Relaxed structures from a DFT study of H on O's site in ZrO2 (Pca21)

They can include metastable forms and reference structures, such as a clean host or a free molecule. Learned potentials proposed many of the starting structures, and made any amorphous part.

A periodic cell (HO127Zr64, charge -2, atomic moments summing to 0.7 μB), relaxed in r2SCAN:
192
Lattice="0 10.1442 10.1948 0 10.1442 -10.1948 -10.5722 10.1442 0" pbc="T T T"
O -1.234 10.348 -8.964
O -3.859 15.009 -8.913
O -6.497 15.413 -8.914
O -9.189 20.215 -8.931
O -1.866 12.968 -8.387
O -7.226 18.106 -8.373
Zr -0.153 9.034 -7.652
Zr -2.798 11.317 -7.661
Zr -5.439 14.04 -7.657
Zr -8.09 16.42 -7.635
O -1.455 10.292 -6.375
O -4.059 15.035 -6.374
O -6.697 15.403 -6.374
O -9.291 19.967 -6.326
O -0.712 7.945 -5.825
O -3.323 12.336 -5.824
O -5.982 13.03 -5.829
O -8.605 17.366 -5.786
O -3.336 17.399 -5.815
O -5.987 18.103 -5.835
O -0.68 13.116 -5.616
O -8.521 22.383 -5.518
Zr -10.389 21.468 -5.153
Zr -2.485 8.955 -5.092
Zr -5.113 11.333 -5.111
Zr -7.76 14.044 -5.109
Zr -2.475 14.057 -5.085
Zr -10.399 16.418 -5.101
Zr -5.117 16.412 -5.109
Zr -7.745 19.137 -5.126
O -1.216 5.259 -3.832
O -3.873 9.956 -3.825
O -6.501 10.329 -3.842
O -1.247 10.333 -3.827
O -9.138 15.021 -3.812
O -3.87 15.044 -3.815
O -6.5 15.409 -3.824
O -1.228 15.438 -3.801
O -9.161 20.076 -3.801
O -3.871 20.107 -3.837
O -6.51 20.487 -3.829
O -9.152 25.176 -3.791
O -1.931 7.95 -3.27
O -4.581 12.335 -3.283
O -7.214 13.024 -3.299
O -9.872 17.397 -3.26
O -4.578 17.417 -3.276
O -7.216 18.103 -3.258
O -1.95 18.113 -3.268
O -1.976 13.071 -3.2
O -9.894 22.457 -3.17
O -7.217 23.216 -3.185
Zr -0.157 3.894 -2.569
Zr -2.802 6.252 -2.555
Zr -5.452 8.961 -2.561
Zr -0.157 8.975 -2.562
Zr -8.085 11.326 -2.59
Zr -2.801 11.329 -2.558
Zr -5.453 14.035 -2.556
Zr -2.807 16.402 -2.55
Zr -5.457 19.114 -2.561
Zr -8.113 21.486 -2.574
Zr -0.169 14.032 -2.545
Zr -8.094 16.41 -2.543
O -1.426 5.246 -1.291
O -4.07 9.955 -1.278
O -6.721 10.332 -1.303
O -1.416 10.335 -1.272
O -9.37 15.025 -1.264
O -4.075 15.031 -1.273
O -6.721 15.394 -1.269
O -1.43 15.418 -1.258
O -9.347 20.1 -1.264
O -4.067 20.103 -1.282
O -6.708 20.487 -1.279
O -9.358 25.184 -1.252
O -0.716 2.866 -0.775
O -8.646 12.325 -0.794
O -3.347 7.269 -0.733
O -0.697 7.945 -0.715
O -6.006 7.953 -0.741
O -3.336 12.333 -0.717
O -5.993 13.017 -0.745
O -0.69 13.047 -0.685
O -8.626 17.405 -0.716
O -3.35 17.405 -0.722
O -5.985 18.105 -0.723
O -0.706 18.108 -0.741
O -8.613 22.471 -0.688
O -3.347 22.478 -0.733
O -5.971 23.194 -0.685
O -8.631 27.567 -0.714
Zr -10.426 11.292 -0.105
Zr -2.446 3.895 0.013
Zr -5.119 6.273 0.003
Zr -7.762 9.003 0.02
Zr -2.462 8.957 -0.006
Zr -5.129 11.321 -0.006
Zr -7.782 14.007 0.012
Zr -2.476 14.033 -0.008
Zr -10.422 16.369 0.032
Zr -5.128 16.398 -0.006
Zr -7.764 19.106 -0.013
Zr -2.482 19.105 -0.018
Zr -10.396 21.478 -0.008
Zr -5.116 21.476 -0.012
Zr -7.763 24.186 0
Zr -10.4 26.569 0.008
O -6.446 10.27 1.21
O -1.238 5.251 1.257
O -3.824 9.967 1.271
O -1.195 10.333 1.275
O -9.113 15.036 1.291
O -3.847 15.037 1.272
O -6.485 15.412 1.275
O -1.205 15.417 1.283
O -9.135 20.102 1.277
O -3.866 20.092 1.267
O -6.497 20.485 1.272
O -9.138 25.191 1.29
H -9.73 12.479 1.424
O -4.563 7.265 1.813
O -1.924 7.956 1.83
O -4.565 12.333 1.822
O -7.196 13.034 1.8
O -1.929 13.039 1.828
O -9.856 17.403 1.837
O -4.571 17.409 1.823
O -7.216 18.1 1.824
O -1.925 18.11 1.807
O -9.858 22.481 1.833
O -4.561 22.478 1.827
O -7.215 23.181 1.835
O -9.85 27.595 1.824
Zr -2.764 6.223 2.533
Zr -5.448 8.988 2.525
Zr -0.152 8.954 2.545
Zr -2.791 11.332 2.534
Zr -5.448 14.027 2.536
Zr -0.154 14.042 2.539
Zr -8.085 16.382 2.546
Zr -2.789 16.412 2.536
Zr -5.45 19.105 2.535
Zr -8.084 21.476 2.537
Zr -0.053 3.646 2.656
Zr -8.321 11.489 2.664
O -1.4 5.272 3.838
O -4.05 9.953 3.812
O -1.417 10.333 3.815
O -6.682 10.367 3.798
O -4.049 15.028 3.819
O -6.68 15.422 3.824
O -1.418 15.405 3.818
O -9.348 20.108 3.814
O -4.077 20.102 3.821
O -6.71 20.477 3.814
O -9.353 25.168 3.829
O -9.289 15.013 3.87
O -0.695 7.964 4.387
O -3.347 12.33 4.367
O -0.706 13.027 4.361
O -5.972 13.06 4.385
O -8.64 17.41 4.368
O -3.351 17.403 4.364
O -5.988 18.101 4.37
O -8.627 22.481 4.372
Zr -2.482 8.96 5.08
Zr -5.141 11.321 5.056
Zr -2.479 14.036 5.076
Zr -7.74 14.054 5.133
Zr -10.408 16.37 5.074
Zr -5.115 16.394 5.08
Zr -7.764 19.099 5.077
Zr -10.409 21.473 5.076
O -1.22 10.336 6.354
O -3.857 15.028 6.371
O -6.497 15.415 6.381
O -9.149 20.097 6.351
O -4.591 12.335 6.924
O -1.938 13.025 6.898
O -9.864 17.404 6.919
O -4.575 17.409 6.913
O -7.225 18.1 6.909
O -9.87 22.472 6.9
Zr -0.169 8.947 7.605
Zr -2.821 11.341 7.62
Zr -5.437 14.037 7.66
Zr -8.094 16.412 7.661
O -1.429 10.326 8.886
O -4.062 15.043 8.931
O -6.711 15.412 8.931
O -9.35 20.08 8.889

A periodic cell (HO127Zr64, atomic moments summing to 0.7 μB), relaxed in r2SCAN:
192
Lattice="0 10.1442 10.1948 0 10.1442 -10.1948 -10.5722 10.1442 0" pbc="T T T"
O -1.204 10.356 -8.928
O -3.857 15.018 -8.911
O -6.501 15.411 -8.912
O -9.171 20.212 -8.918
O -1.859 12.99 -8.369
O -7.233 18.116 -8.359
Zr -0.158 8.985 -7.65
Zr -2.807 11.32 -7.649
Zr -5.446 14.037 -7.648
Zr -8.09 16.406 -7.642
O -1.425 10.327 -6.375
O -4.066 15.033 -6.366
O -6.71 15.401 -6.367
O -9.31 20.032 -6.348
O -0.707 7.954 -5.829
O -3.346 12.332 -5.821
O -5.992 13.027 -5.822
O -0.708 13.071 -5.75
O -8.625 17.382 -5.804
O -3.348 17.403 -5.823
O -5.99 18.095 -5.825
O -8.61 22.476 -5.793
Zr -2.477 8.963 -5.097
Zr -5.122 11.329 -5.1
Zr -7.767 14.036 -5.101
Zr -2.482 14.036 -5.089
Zr -10.411 16.406 -5.1
Zr -5.125 16.399 -5.097
Zr -7.763 19.092 -5.091
Zr -10.395 21.476 -5.138
O -1.218 5.261 -3.822
O -3.863 9.958 -3.82
O -6.503 10.332 -3.818
O -1.219 10.338 -3.828
O -9.147 15.026 -3.815
O -3.867 15.034 -3.811
O -6.504 15.402 -3.814
O -1.221 15.416 -3.817
O -9.145 20.106 -3.817
O -3.859 20.105 -3.82
O -6.5 20.475 -3.818
O -9.142 25.181 -3.808
O -1.934 7.955 -3.275
O -4.582 12.336 -3.271
O -7.223 13.026 -3.273
O -9.864 17.41 -3.272
O -4.577 17.412 -3.274
O -7.22 18.097 -3.259
O -1.939 18.1 -3.274
O -9.858 22.49 -3.272
O -7.211 23.176 -3.257
O -1.947 13.041 -3.25
Zr -0.163 3.891 -2.562
Zr -2.804 6.258 -2.551
Zr -0.16 8.972 -2.561
Zr -8.087 11.324 -2.565
Zr -2.802 11.329 -2.554
Zr -0.162 14.031 -2.553
Zr -8.099 21.478 -2.555
Zr -5.45 8.961 -2.549
Zr -5.454 14.033 -2.543
Zr -8.095 16.4 -2.545
Zr -2.808 16.399 -2.549
Zr -5.448 19.108 -2.546
O -1.428 5.254 -1.273
O -4.07 9.957 -1.271
O -6.72 10.332 -1.267
O -1.426 10.332 -1.272
O -9.364 15.027 -1.262
O -4.078 15.032 -1.265
O -6.724 15.397 -1.264
O -1.43 15.41 -1.266
O -9.357 20.103 -1.268
O -4.069 20.106 -1.27
O -6.714 20.479 -1.268
O -9.357 25.181 -1.264
O -0.722 2.871 -0.761
O -3.355 7.264 -0.724
O -6.006 7.959 -0.718
O -0.711 7.952 -0.726
O -8.658 12.324 -0.735
O -3.357 12.337 -0.721
O -6.013 13.023 -0.709
O -0.707 13.031 -0.718
O -8.64 17.403 -0.716
O -3.356 17.408 -0.721
O -5.995 18.098 -0.721
O -0.711 18.102 -0.731
O -8.636 22.482 -0.719
O -3.347 22.48 -0.724
O -5.99 23.176 -0.716
O -8.635 27.559 -0.719
Zr -10.435 11.305 -0.089
Zr -2.469 3.893 0
Zr -5.123 6.259 -0.005
Zr -7.77 8.974 0.013
Zr -2.478 8.961 -0.005
Zr -5.126 11.325 -0.003
Zr -7.794 14.023 0.002
Zr -2.482 14.035 -0.005
Zr -10.419 16.397 0.007
Zr -5.134 16.396 0.002
Zr -7.768 19.105 -0.003
Zr -2.486 19.099 -0.007
Zr -10.409 21.476 -0.004
Zr -5.122 21.475 -0.005
Zr -7.768 24.179 0.001
Zr -10.408 26.552 -0.002
O -1.235 5.26 1.275
O -3.855 9.96 1.279
O -6.494 10.324 1.277
O -1.213 10.333 1.277
O -9.157 15.02 1.298
O -3.86 15.032 1.28
O -6.511 15.393 1.28
O -1.214 15.412 1.281
O -9.143 20.104 1.28
O -3.856 20.099 1.278
O -6.498 20.479 1.281
O -9.144 25.185 1.284
H -9.845 12.382 1.633
O -4.579 7.259 1.82
O -1.936 7.958 1.826
O -4.598 12.334 1.83
O -1.94 13.031 1.826
O -9.866 17.404 1.829
O -4.578 17.406 1.825
O -7.221 18.098 1.827
O -1.931 18.112 1.82
O -9.861 22.483 1.825
O -4.556 22.487 1.823
O -7.214 23.172 1.826
O -9.851 27.584 1.813
O -7.292 13.037 1.857
Zr -2.803 6.256 2.538
Zr -5.44 8.96 2.542
Zr -0.161 8.96 2.546
Zr -2.805 11.331 2.544
Zr -0.161 14.036 2.544
Zr -8.093 16.396 2.548
Zr -2.803 16.406 2.543
Zr -5.449 19.103 2.545
Zr -8.089 21.474 2.546
Zr -0.172 3.877 2.589
Zr -8.076 11.317 2.602
Zr -5.455 14.034 2.551
O -1.411 5.257 3.811
O -4.067 9.957 3.828
O -6.696 10.33 3.83
O -1.428 10.332 3.822
O -9.336 15.028 3.841
O -4.071 15.03 3.822
O -6.705 15.412 3.833
O -1.428 15.405 3.825
O -9.356 20.106 3.824
O -4.068 20.102 3.826
O -6.711 20.477 3.828
O -9.358 25.174 3.827
O -0.706 7.957 4.379
O -3.35 12.334 4.371
O -5.989 13.03 4.373
O -0.708 13.029 4.37
O -8.637 17.41 4.372
O -3.35 17.407 4.373
O -5.992 18.103 4.375
O -8.636 22.48 4.375
Zr -2.482 8.961 5.089
Zr -5.121 11.331 5.095
Zr -7.758 14.042 5.111
Zr -2.483 14.036 5.087
Zr -10.405 16.396 5.093
Zr -5.122 16.402 5.093
Zr -7.766 19.105 5.091
Zr -10.412 21.473 5.088
O -1.218 10.331 6.369
O -3.857 15.032 6.375
O -6.497 15.408 6.382
O -9.147 20.1 6.368
O -4.576 12.337 6.922
O -1.935 13.027 6.908
O -9.861 17.405 6.919
O -4.577 17.409 6.925
O -7.221 18.1 6.92
O -9.866 22.472 6.921
Zr -0.167 8.948 7.621
Zr -2.81 11.336 7.635
Zr -5.444 14.036 7.648
Zr -8.086 16.405 7.651
O -1.428 10.326 8.909
O -4.064 15.03 8.929
O -6.71 15.406 8.931
O -9.355 20.083 8.909

A periodic cell (HO63Zr32, charge -2, atomic moments summing to 0.7 μB), relaxed in r2SCAN:
96
Lattice="10.5722 0 0 5.2861 -10.1442 0 5.2861 0 -10.1948" pbc="T T T"
Zr 10.717 -3.859 -10.184
Zr 15.995 -3.908 -10.19
Zr 13.248 -6.362 -10.065
Zr 10.74 -8.56 -9.798
O 19.901 -9.999 -8.925
O 14.623 -9.937 -8.929
O 17.328 -5.272 -8.899
O 12.046 -5.12 -8.867
O 9.371 -4.907 -8.917
O 14.678 -4.887 -8.88
O 11.98 -0.181 -8.937
O 6.681 -0.118 -8.899
O 8.828 -7.416 -8.559
O 16.613 -7.926 -8.403
O 6.002 -2.873 -8.368
O 11.284 -2.832 -8.366
O 8.625 -2.174 -8.374
O 13.937 -2.18 -8.371
O 13.953 -7.24 -8.279
H 11.037 -8.308 -7.781
Zr 18.349 -8.987 -7.697
Zr 10.527 -6.304 -7.684
Zr 5.141 -1.16 -7.673
Zr 10.395 -1.167 -7.667
Zr 13.041 -8.958 -7.615
Zr 15.734 -6.238 -7.641
Zr 7.795 -3.883 -7.648
Zr 13.091 -3.841 -7.613
O 9.166 -9.938 -6.376
O 14.463 -9.949 -6.371
O 6.519 -5.24 -6.356
O 9.154 -4.865 -6.36
O 14.466 -4.854 -6.351
O 11.819 -0.188 -6.401
O 11.83 -5.237 -6.342
O 6.541 -0.229 -6.332
O 7.24 -7.922 -5.915
O 12.504 -7.922 -5.841
O 9.873 -7.227 -5.798
O 15.166 -7.243 -5.829
O 7.236 -2.878 -5.818
O 12.513 -2.867 -5.79
O 4.58 -2.182 -5.834
O 9.877 -2.186 -5.835
Zr 16.035 -8.952 -5.14
Zr 10.74 -8.943 -5.119
Zr 8.112 -6.253 -5.101
Zr 13.39 -6.218 -5.106
Zr 5.47 -3.863 -5.092
Zr 10.731 -3.892 -5.087
Zr 8.114 -1.187 -5.079
Zr 13.393 -1.164 -5.104
O 11.995 -0.164 -3.865
O 9.371 -9.966 -3.84
O 14.668 -9.944 -3.841
O 6.738 -5.232 -3.808
O 12.005 -5.242 -3.805
O 9.369 -4.893 -3.801
O 14.648 -4.865 -3.819
O 6.737 -0.161 -3.809
O 6.008 -7.914 -3.385
O 11.263 -7.94 -3.284
O 8.632 -7.28 -3.295
O 13.91 -7.256 -3.341
O 5.988 -2.856 -3.281
O 11.266 -2.865 -3.258
O 3.341 -2.177 -3.277
O 8.636 -2.216 -3.293
Zr 5.124 -6.258 -2.578
Zr 5.125 -1.166 -2.553
Zr 7.71 -8.972 -2.549
Zr 13.071 -8.937 -2.546
Zr 10.364 -6.276 -2.515
Zr 7.779 -3.897 -2.513
Zr 13.027 -3.857 -2.544
Zr 10.411 -1.136 -2.504
O 14.325 -10.06 -1.343
O 9.139 -9.93 -1.282
O 11.761 -5.265 -1.261
O 3.833 -4.857 -1.274
O 1.287 -0.282 -1.319
O 6.457 -0.166 -1.27
O 6.435 -5.24 -1.242
O 9.097 -4.9 -1.242
O 7.118 -7.931 -0.862
O 4.466 -7.292 -0.919
O 12.456 -7.922 -0.758
O 9.794 -7.28 -0.704
O 1.933 -2.906 -0.692
O 7.187 -2.853 -0.742
O 4.545 -2.17 -0.732
O 9.847 -2.228 -0.725
Zr 10.714 -8.95 -0.023
Zr 13.397 -6.24 -0.045
Zr 8.091 -1.171 -0.024
Zr 2.755 -1.142 -0.031

A periodic cell (HO63Zr32, charge -2, atomic moments summing to 0.7 μB), relaxed in r2SCAN:
96
Lattice="10.5722 0 0 5.2861 -10.1442 0 5.2861 0 -10.1948" pbc="T T T"
Zr 10.728 -3.87 -10.153
Zr 16.026 -3.916 -10.161
Zr 13.303 -6.294 -10.126
Zr 10.824 -8.753 -9.871
H 11.268 -7.032 -9.247
O 14.629 -9.967 -8.923
O 19.905 -10.017 -8.924
O 17.345 -5.309 -8.884
O 12.09 -5.107 -8.855
O 9.393 -4.942 -8.901
O 14.694 -4.908 -8.881
O 6.694 -0.26 -8.861
O 11.99 -0.194 -8.914
O 8.841 -7.425 -8.501
O 16.603 -7.958 -8.371
O 8.652 -2.224 -8.383
O 13.952 -2.204 -8.363
O 13.874 -7.233 -8.296
O 6.011 -2.919 -8.339
O 11.302 -2.838 -8.349
Zr 18.361 -9.006 -7.674
Zr 13.004 -8.976 -7.619
Zr 10.502 -6.317 -7.61
Zr 15.717 -6.271 -7.634
Zr 7.797 -3.911 -7.632
Zr 13.108 -3.849 -7.589
Zr 5.149 -1.165 -7.647
Zr 10.394 -1.18 -7.648
O 9.163 -9.983 -6.366
O 9.166 -4.922 -6.353
O 11.825 -0.22 -6.374
O 14.47 -9.991 -6.349
O 6.517 -5.287 -6.345
O 11.825 -5.262 -6.323
O 14.47 -4.886 -6.339
O 6.561 -0.292 -6.295
O 7.253 -7.964 -5.882
O 12.527 -7.956 -5.797
O 9.868 -7.255 -5.779
O 15.167 -7.281 -5.834
O 7.258 -2.928 -5.793
O 12.521 -2.897 -5.765
O 4.582 -2.218 -5.811
O 9.878 -2.23 -5.833
Zr 10.764 -8.972 -5.144
Zr 16.033 -8.984 -5.127
Zr 8.103 -6.281 -5.077
Zr 13.398 -6.255 -5.088
Zr 5.476 -3.896 -5.08
Zr 10.74 -3.909 -5.065
Zr 8.125 -1.206 -5.066
Zr 13.4 -1.192 -5.079
O 9.377 -9.98 -3.834
O 14.68 -9.969 -3.813
O 6.744 -5.255 -3.788
O 12.015 -5.269 -3.788
O 9.379 -4.913 -3.788
O 14.66 -4.894 -3.798
O 6.75 -0.183 -3.783
O 12.002 -0.203 -3.82
O 6.019 -7.935 -3.379
O 11.276 -7.957 -3.267
O 8.648 -7.289 -3.274
O 13.922 -7.281 -3.331
O 6.002 -2.874 -3.272
O 3.355 -2.199 -3.253
O 8.659 -2.233 -3.271
O 11.281 -2.887 -3.243
Zr 7.733 -8.975 -2.55
Zr 13.079 -8.956 -2.521
Zr 5.126 -6.3 -2.542
Zr 10.4 -6.296 -2.512
Zr 7.779 -3.902 -2.516
Zr 13.045 -3.89 -2.531
Zr 5.137 -1.178 -2.549
Zr 10.423 -1.16 -2.48
O 14.327 -10.093 -1.319
O 9.134 -9.954 -1.278
O 6.449 -5.259 -1.217
O 11.778 -5.276 -1.242
O 3.845 -4.889 -1.25
O 9.102 -4.92 -1.23
O 1.23 -0.194 -1.239
O 6.456 -0.186 -1.247
O 7.193 -7.897 -0.866
O 4.462 -7.369 -0.921
O 12.459 -7.948 -0.73
O 9.828 -7.276 -0.677
O 1.937 -2.895 -0.705
O 7.2 -2.878 -0.736
O 9.86 -2.251 -0.704
O 4.568 -2.191 -0.722
Zr 10.716 -8.971 -0.001
Zr 13.428 -6.284 -0.018
Zr 2.78 -1.165 -0.012
Zr 8.088 -1.198 -0.003

A periodic cell (HO63Zr32, charge +1), relaxed in HSE06:
96
Lattice="10.5722 0 0 5.2861 -10.1442 0 5.2861 0 -10.1948" pbc="T T T"
Zr 16.034 -8.959 -10.189
Zr 18.663 -6.262 -10.187
Zr 16.021 -3.885 -10.194
Zr 8.1 -1.188 -10.174
Zr 13.382 -1.201 -10.184
O 14.692 -9.982 -8.901
O 19.97 -9.956 -8.91
O 11.968 -5.305 -8.895
O 17.291 -5.243 -8.908
O 9.339 -4.865 -8.907
O 14.64 -4.907 -8.912
O 12.036 -0.169 -8.908
O 6.735 -0.053 -8.917
H 11.273 -7.915 -8.402
O 16.595 -7.92 -8.391
O 8.727 -7.293 -8.395
O 13.886 -7.297 -8.386
O 11.289 -2.888 -8.389
O 6.012 -2.835 -8.403
O 8.635 -2.176 -8.362
O 13.932 -2.204 -8.38
Zr 13.138 -8.996 -7.593
Zr 18.34 -8.952 -7.633
Zr 15.687 -6.256 -7.633
Zr 10.353 -6.163 -7.605
Zr 7.739 -3.864 -7.645
Zr 13.047 -3.891 -7.638
Zr 5.116 -1.182 -7.627
Zr 10.434 -1.205 -7.631
O 9.135 -9.967 -6.363
O 14.433 -9.986 -6.353
O 6.477 -5.242 -6.366
O 11.767 -5.228 -6.351
O 9.132 -4.901 -6.376
O 14.408 -4.906 -6.361
O 6.498 -0.167 -6.372
O 11.78 -0.163 -6.363
O 12.469 -7.919 -5.897
O 9.851 -7.279 -5.866
O 15.125 -7.297 -5.851
O 7.209 -7.93 -5.836
O 7.21 -2.874 -5.83
O 12.499 -2.857 -5.846
O 4.574 -2.202 -5.837
O 9.86 -2.207 -5.827
Zr 10.734 -8.956 -5.091
Zr 16.034 -8.956 -5.075
Zr 8.089 -6.264 -5.078
Zr 13.376 -6.262 -5.087
Zr 5.444 -3.885 -5.081
Zr 10.749 -3.87 -5.068
Zr 8.094 -1.207 -5.077
Zr 13.385 -1.188 -5.087
O 9.374 -9.971 -3.809
O 14.659 -9.98 -3.816
O 6.727 -5.25 -3.814
O 12.023 -5.243 -3.809
O 9.373 -4.907 -3.822
O 14.659 -4.908 -3.813
O 6.728 -0.17 -3.822
O 12.022 -0.171 -3.814
O 6.011 -7.946 -3.271
O 11.303 -7.93 -3.307
O 8.652 -7.284 -3.288
O 13.944 -7.289 -3.298
O 6.009 -2.87 -3.279
O 11.302 -2.869 -3.282
O 3.37 -2.212 -3.292
O 8.652 -2.215 -3.285
Zr 13.047 -8.958 -2.55
Zr 10.408 -1.201 -2.554
Zr 7.776 -8.962 -2.537
Zr 5.124 -6.264 -2.54
Zr 10.414 -6.259 -2.54
Zr 7.766 -3.893 -2.54
Zr 13.06 -3.884 -2.532
Zr 5.122 -1.192 -2.539
O 9.13 -9.976 -1.256
O 14.428 -9.97 -1.27
O 6.495 -5.25 -1.266
O 11.775 -5.245 -1.263
O 3.848 -4.913 -1.262
O 9.136 -4.902 -1.271
O 1.204 -0.194 -1.276
O 6.494 -0.177 -1.268
O 7.185 -7.952 -0.704
O 12.5 -7.937 -0.745
O 4.576 -7.279 -0.723
O 9.844 -7.289 -0.741
O 1.929 -2.867 -0.726
O 7.209 -2.875 -0.727
O 4.56 -2.211 -0.733
O 9.852 -2.204 -0.741
Zr 5.421 -9.006 -0.071
Zr 8.092 -6.267 -0.002
Zr 5.449 -3.889 -0.004

A periodic cell (HO63Zr32, net moment 1 μB), relaxed in HSE06:
96
Lattice="10.5722 0 0 5.2861 -10.1442 0 5.2861 0 -10.1948" pbc="T T T"
Zr 16.019 -8.965 -10.185
Zr 13.349 -6.279 -10.179
Zr 18.67 -6.262 -10.178
Zr 10.72 -3.896 -10.173
Zr 16.013 -3.891 -10.182
Zr 8.091 -1.183 -10.175
Zr 13.373 -1.201 -10.187
O 14.666 -9.989 -8.915
O 19.95 -9.956 -8.925
O 11.996 -5.261 -8.888
O 17.29 -5.256 -8.903
O 9.338 -4.896 -8.911
O 14.644 -4.911 -8.906
O 12.016 -0.178 -8.911
O 6.697 -0.074 -8.915
H 11.3 -7.869 -8.576
O 16.575 -7.94 -8.374
O 8.709 -7.314 -8.372
O 11.282 -2.879 -8.376
O 6.009 -2.85 -8.39
O 8.629 -2.19 -8.366
O 13.931 -2.202 -8.379
O 13.862 -7.278 -8.347
Zr 13.061 -8.98 -7.579
Zr 18.331 -8.97 -7.635
Zr 10.382 -6.271 -7.582
Zr 15.682 -6.263 -7.629
Zr 7.756 -3.89 -7.639
Zr 13.049 -3.894 -7.632
Zr 5.121 -1.171 -7.64
Zr 10.413 -1.197 -7.635
O 9.134 -9.981 -6.371
O 14.431 -9.981 -6.363
O 6.484 -5.256 -6.364
O 9.141 -4.906 -6.374
O 14.422 -4.899 -6.358
O 11.778 -0.179 -6.367
O 11.79 -5.253 -6.346
O 6.538 -0.258 -6.344
O 7.217 -7.952 -5.825
O 12.525 -7.955 -5.796
O 15.144 -7.282 -5.831
O 7.224 -2.91 -5.81
O 12.494 -2.874 -5.831
O 4.571 -2.208 -5.836
O 9.855 -2.212 -5.824
O 9.846 -7.23 -5.747
Zr 10.745 -8.959 -5.135
Zr 16.023 -8.965 -5.086
Zr 8.085 -6.262 -5.072
Zr 13.383 -6.255 -5.074
Zr 5.447 -3.887 -5.086
Zr 10.738 -3.897 -5.082
Zr 8.089 -1.207 -5.082
Zr 13.382 -1.196 -5.088
O 9.36 -9.974 -3.824
O 14.648 -9.983 -3.822
O 6.714 -5.25 -3.802
O 12.009 -5.248 -3.8
O 9.36 -4.896 -3.806
O 14.651 -4.902 -3.809
O 6.717 -0.174 -3.813
O 12.005 -0.184 -3.823
O 5.999 -7.955 -3.28
O 11.284 -7.936 -3.277
O 8.628 -7.269 -3.252
O 13.936 -7.281 -3.28
O 5.997 -2.87 -3.275
O 11.288 -2.878 -3.281
O 3.357 -2.211 -3.284
O 8.637 -2.214 -3.268
Zr 7.77 -8.969 -2.555
Zr 13.028 -8.952 -2.552
Zr 10.397 -1.207 -2.559
Zr 5.117 -6.266 -2.541
Zr 10.398 -6.268 -2.532
Zr 7.755 -3.896 -2.529
Zr 13.047 -3.887 -2.529
Zr 5.115 -1.184 -2.546
O 9.124 -9.977 -1.266
O 14.414 -9.98 -1.28
O 6.476 -5.254 -1.252
O 11.767 -5.25 -1.254
O 3.838 -4.911 -1.263
O 9.116 -4.909 -1.253
O 1.202 -0.202 -1.284
O 6.484 -0.181 -1.264
O 4.553 -7.29 -0.757
O 7.186 -7.961 -0.738
O 12.493 -7.945 -0.726
O 9.837 -7.283 -0.709
O 1.92 -2.871 -0.723
O 7.2 -2.878 -0.72
O 4.552 -2.209 -0.727
O 9.848 -2.209 -0.736
Zr 5.42 -8.994 -0.082

A periodic cell (HO63Zr32, charge -1), relaxed in HSE06:
96
Lattice="10.5722 0 0 5.2861 -10.1442 0 5.2861 0 -10.1948" pbc="T T T"
Zr 16.013 -8.968 -10.186
Zr 13.328 -6.289 -10.161
Zr 18.678 -6.255 -10.174
Zr 16.012 -3.883 -10.166
Zr 8.098 -1.176 -10.181
Zr 10.709 -3.898 -10.15
O 19.923 -9.952 -8.953
O 14.659 -10.001 -8.944
O 17.292 -5.263 -8.898
O 12.019 -5.224 -8.889
O 9.34 -4.916 -8.918
O 14.654 -4.912 -8.901
O 12.007 -0.182 -8.918
O 6.67 -0.08 -8.929
H 11.369 -7.753 -8.761
O 16.567 -7.951 -8.362
O 8.707 -7.321 -8.362
O 11.28 -2.867 -8.367
O 6.014 -2.849 -8.382
O 8.63 -2.201 -8.378
O 13.938 -2.199 -8.389
O 13.846 -7.259 -8.311
Zr 5.128 -1.135 -7.651
Zr 18.335 -8.983 -7.643
Zr 15.681 -6.265 -7.626
Zr 7.774 -3.906 -7.636
Zr 13.055 -3.889 -7.634
Zr 10.394 -1.18 -7.644
Zr 12.954 -8.94 -7.548
Zr 10.422 -6.397 -7.539
O 9.118 -10.011 -6.383
O 14.429 -9.97 -6.378
O 6.493 -5.265 -6.364
O 9.155 -4.915 -6.37
O 14.435 -4.89 -6.358
O 11.776 -0.185 -6.376
O 11.81 -5.281 -6.342
O 6.576 -0.337 -6.329
O 7.237 -7.962 -5.823
O 15.171 -7.258 -5.811
O 7.245 -2.938 -5.793
O 12.492 -2.89 -5.826
O 4.573 -2.213 -5.835
O 9.857 -2.216 -5.827
O 12.596 -7.985 -5.681
O 9.855 -7.186 -5.661
Zr 10.763 -8.95 -5.196
Zr 16.015 -8.969 -5.105
Zr 8.081 -6.252 -5.065
Zr 13.399 -6.243 -5.059
Zr 5.457 -3.879 -5.093
Zr 10.733 -3.918 -5.098
Zr 8.097 -1.203 -5.09
Zr 13.379 -1.205 -5.092
O 9.345 -9.973 -3.846
O 14.645 -9.98 -3.832
O 6.709 -5.248 -3.792
O 12.004 -5.248 -3.794
O 9.354 -4.883 -3.795
O 14.653 -4.893 -3.806
O 6.712 -0.175 -3.812
O 11.992 -0.191 -3.838
O 5.99 -7.959 -3.292
O 13.935 -7.262 -3.25
O 5.993 -2.865 -3.276
O 11.283 -2.879 -3.288
O 3.351 -2.209 -3.282
O 8.632 -2.21 -3.255
O 11.273 -7.934 -3.239
O 8.611 -7.253 -3.229
Zr 7.769 -8.972 -2.582
Zr 13.011 -8.943 -2.561
Zr 5.113 -1.169 -2.564
Zr 10.391 -1.208 -2.57
Zr 5.12 -6.265 -2.541
Zr 10.387 -6.271 -2.522
Zr 7.749 -3.892 -2.518
Zr 13.038 -3.884 -2.526
O 9.125 -9.973 -1.286
O 14.412 -9.982 -1.297
O 3.83 -4.91 -1.267
O 1.204 -0.204 -1.297
O 6.481 -0.181 -1.268
O 6.461 -5.254 -1.24
O 11.758 -5.244 -1.247
O 9.097 -4.913 -1.239
O 7.194 -7.966 -0.777
O 4.55 -7.293 -0.763
O 12.497 -7.95 -0.707
O 9.835 -7.277 -0.682
O 1.918 -2.869 -0.724
O 7.198 -2.876 -0.717
O 4.551 -2.208 -0.732
O 9.85 -2.209 -0.739
Zr 5.426 -8.992 -0.099
Zr 8.084 -1.197 -0.002
